Relaxed structures: HfO2

Hydrostatic pressure was applied to HfO2. The atoms and the lattice relaxed at each pressure.

HfO2 (P21/c), at 12 GPa, relaxed in PBEsol (VASP):
{"group": "P2_1/c", "cell": {"a": 4.932, "b": 5.148, "c": 5.028, "beta": 97.92}, "sites": [["Hf", "4e", 0.2775, 0.0401, 0.2108], ["O", "4e", 0.0911, 0.1272, 0.8093], ["O", "4e", 0.4422, 0.7381, 0.9885]]}
